Relaxed structures: CaMg2Pd9

One point defect at a time was put into CaMg2Pd9: Pd vacancy (site 1 of 4); Pd vacancy (site 2 of 4); Ca-on-Pd antisite (site 2 of 4). The perfect cell has 24 atoms. Its lattice was held, and the atoms relaxed.

CaMg2Pd9 (P4/mmm), relaxed in r2SCAN (VASP):
{"group": "P4/mmm", "cell": {"a": 4.0, "c": 11.905}, "sites": [["Ca", "1a", 0, 0, 0], ["Mg", "2g", 0, 0, 0.3392], ["Pd", "1c", 0.5, 0.5, 0], ["Pd", "2e", 0, 0.5, 0.5], ["Pd", "2h", 0.5, 0.5, 0.3391], ["Pd", "4i", 0, 0.5, 0.1793]]}

CaMg2Pd9 (P4/mmm), relaxed in PBEsol (VASP):
{"group": "P4/mmm", "cell": {"a": 3.963, "c": 11.82}, "sites": [["Ca", "1a", 0, 0, 0], ["Mg", "2g", 0, 0, 0.3386], ["Pd", "1c", 0.5, 0.5, 0], ["Pd", "2e", 0, 0.5, 0.5], ["Pd", "2h", 0.5, 0.5, 0.3383], ["Pd", "4i", 0, 0.5, 0.178]]}

A neutral Pd vacancy (site 1 of 4) in CaMg2Pd9 (P4/mmm), 24-atom cell, relaxed in r2SCAN (VASP):
{"group": "I4/mmm", "cell": {"a": 5.657, "c": 23.81}, "sites": [["Ca", "4c", 0, 0.5, 0], ["Mg", "8g", 0, 0.5, 0.1702], ["Pd", "2b", 0, 0, 0.5], ["Pd", "4e", 0, 0, 0.1695], ["Pd", "4e", 0, 0, 0.3297], ["Pd", "8f", 0.25, 0.25, 0.25], ["Pd", "16m", 0.2497, 0.2497, 0.4095]]}

A neutral Pd vacancy (site 1 of 4) in CaMg2Pd9 (P4/mmm), 24-atom cell, relaxed in PBEsol (VASP):
{"group": "I4/mmm", "cell": {"a": 5.605, "c": 23.64}, "sites": [["Ca", "4c", 0, 0.5, 0], ["Mg", "8g", 0, 0.5, 0.17], ["Pd", "2b", 0, 0, 0.5], ["Pd", "4e", 0, 0, 0.1692], ["Pd", "4e", 0, 0, 0.3299], ["Pd", "8f", 0.25, 0.25, 0.25], ["Pd", "16m", 0.2496, 0.2496, 0.41]]}

A neutral Pd vacancy (site 2 of 4) in CaMg2Pd9 (P4/mmm), 24-atom cell, relaxed in r2SCAN (VASP):
{"group": "Fmmm", "cell": {"a": 8.0, "b": 8.0, "c": 23.81}, "sites": [["Ca", "8d", 0.25, 0, 0.25], ["Mg", "16n", 0.2436, 0, 0.0784], ["Pd", "4b", 0, 0, 0.5], ["Pd", "8c", 0, 0.25, 0.25], ["Pd", "8e", 0.25, 0.25, 0], ["Pd", "8i", 0, 0, 0.1591], ["Pd", "8i", 0, 0, 0.3403], ["Pd", "16j", 0.25, 0.25, 0.1587], ["Pd", "16m", 0, 0.2498, 0.4216]]}

A neutral Pd vacancy (site 2 of 4) in CaMg2Pd9 (P4/mmm), 24-atom cell, relaxed in PBEsol (VASP):
{"group": "Fmmm", "cell": {"a": 7.927, "b": 7.927, "c": 23.64}, "sites": [["Ca", "8d", 0.25, 0, 0.25], ["Mg", "16n", 0.2423, 0, 0.0784], ["Pd", "4b", 0, 0, 0.5], ["Pd", "8c", 0, 0.25, 0.25], ["Pd", "8e", 0.25, 0.25, 0], ["Pd", "8i", 0, 0, 0.1598], ["Pd", "8i", 0, 0, 0.3397], ["Pd", "16j", 0.25, 0.25, 0.1595], ["Pd", "16m", 0, 0.2483, 0.421]]}

A neutral Ca-on-Pd antisite (site 2 of 4) in CaMg2Pd9 (P4/mmm), 24-atom cell, relaxed in r2SCAN (VASP):
{"group": "Fmmm", "cell": {"a": 8.0, "b": 8.0, "c": 23.81}, "sites": [["Ca", "4a", 0, 0, 0], ["Ca", "8d", 0.25, 0, 0.25], ["Mg", "16n", 0.2285, 0, 0.4127], ["Pd", "4b", 0, 0, 0.5], ["Pd", "8c", 0, 0.25, 0.25], ["Pd", "8e", 0.25, 0.25, 0], ["Pd", "8i", 0, 0, 0.1602], ["Pd", "8i", 0, 0, 0.3341], ["Pd", "16j", 0.25, 0.25, 0.1621], ["Pd", "16m", 0, 0.2483, 0.0827]]}

A neutral Ca-on-Pd antisite (site 2 of 4) in CaMg2Pd9 (P4/mmm), 24-atom cell, relaxed in PBEsol (VASP):
{"group": "Fmmm", "cell": {"a": 7.927, "b": 7.927, "c": 23.64}, "sites": [["Ca", "4a", 0, 0, 0], ["Ca", "8d", 0.25, 0, 0.25], ["Mg", "16n", 0.2308, 0, 0.4129], ["Pd", "4b", 0, 0, 0.5], ["Pd", "8c", 0, 0.25, 0.25], ["Pd", "8e", 0.25, 0.25, 0], ["Pd", "8i", 0, 0, 0.161], ["Pd", "8i", 0, 0, 0.3338], ["Pd", "16j", 0.25, 0.25, 0.1627], ["Pd", "16m", 0, 0.2485, 0.083]]}
